Relaxed structures: IrNiPd4

Biaxial strain was applied to IrNiPd4 in the (001) plane. Positive strain is tensile. Indices refer to the conventional cell of the ordered crystal (Amm2). The atoms and the rest of the lattice relaxed, so that the only stress is the imposed one.

IrNiPd4 (Amm2), spin-polarized, relaxed in PBEsol (VASP):
{"group": "Amm2", "cell": {"a": 4.444, "b": 2.699, "c": 13.914}, "sites": [["Ir", "2b", 0.5, 0, 0.1156], ["Ni", "2a", 0, 0, 0.3377], ["Pd", "2a", 0, 0, 0], ["Pd", "2a", 0, 0, 0.6737], ["Pd", "2b", 0.5, 0, 0.4481], ["Pd", "2b", 0.5, 0, 0.783]]}

IrNiPd4 (Amm2), -1.5% biaxial strain in the (001) plane, spin-polarized, relaxed in PBEsol (VASP):
{"group": "Amm2", "cell": {"a": 4.377, "b": 2.659, "c": 14.14}, "sites": [["Ir", "2b", 0.5, 0, 0.1142], ["Ni", "2a", 0, 0, 0.3388], ["Pd", "2a", 0, 0, 0.0018], ["Pd", "2a", 0, 0, 0.6749], ["Pd", "2b", 0.5, 0, 0.4462], ["Pd", "2b", 0.5, 0, 0.7822]]}

IrNiPd4 (Amm2), -0.75% biaxial strain in the (001) plane, spin-polarized, relaxed in PBEsol (VASP):
{"group": "Amm2", "cell": {"a": 4.411, "b": 2.679, "c": 14.022}, "sites": [["Ir", "2b", 0.5, 0, 0.1149], ["Ni", "2a", 0, 0, 0.3382], ["Pd", "2a", 0, 0, 0.0009], ["Pd", "2a", 0, 0, 0.6743], ["Pd", "2b", 0.5, 0, 0.4472], ["Pd", "2b", 0.5, 0, 0.7826]]}

IrNiPd4 (Amm2), +0.75% biaxial strain in the (001) plane, spin-polarized, relaxed in PBEsol (VASP):
{"group": "Amm2", "cell": {"a": 4.477, "b": 2.719, "c": 13.816}, "sites": [["Ir", "2b", 0.5, 0, 0.1162], ["Ni", "2a", 0, 0, 0.3371], ["Pd", "2a", 0, 0, 0.6732], ["Pd", "2a", 0, 0, 0.9992], ["Pd", "2b", 0.5, 0, 0.449], ["Pd", "2b", 0.5, 0, 0.7834]]}

IrNiPd4 (Amm2), +1.5% biaxial strain in the (001) plane, spin-polarized, relaxed in PBEsol (VASP):
{"group": "Amm2", "cell": {"a": 4.51, "b": 2.74, "c": 13.725}, "sites": [["Ir", "2b", 0.5, 0, 0.8831], ["Ni", "2a", 0, 0, 0.6635], ["Pd", "2a", 0, 0, 0.0016], ["Pd", "2a", 0, 0, 0.3274], ["Pd", "2b", 0.5, 0, 0.2162], ["Pd", "2b", 0.5, 0, 0.5501]]}

IrNiPd4 (Amm2), +1.5% biaxial strain in the (001) plane, other dimensions held, spin-polarized, relaxed in PBEsol (VASP):
{"group": "Amm2", "cell": {"a": 4.51, "b": 2.74, "c": 13.915}, "sites": [["Ir", "2b", 0.5, 0, 0.8838], ["Ni", "2a", 0, 0, 0.6628], ["Pd", "2a", 0, 0, 0.0007], ["Pd", "2a", 0, 0, 0.327], ["Pd", "2b", 0.5, 0, 0.2169], ["Pd", "2b", 0.5, 0, 0.5507]]}
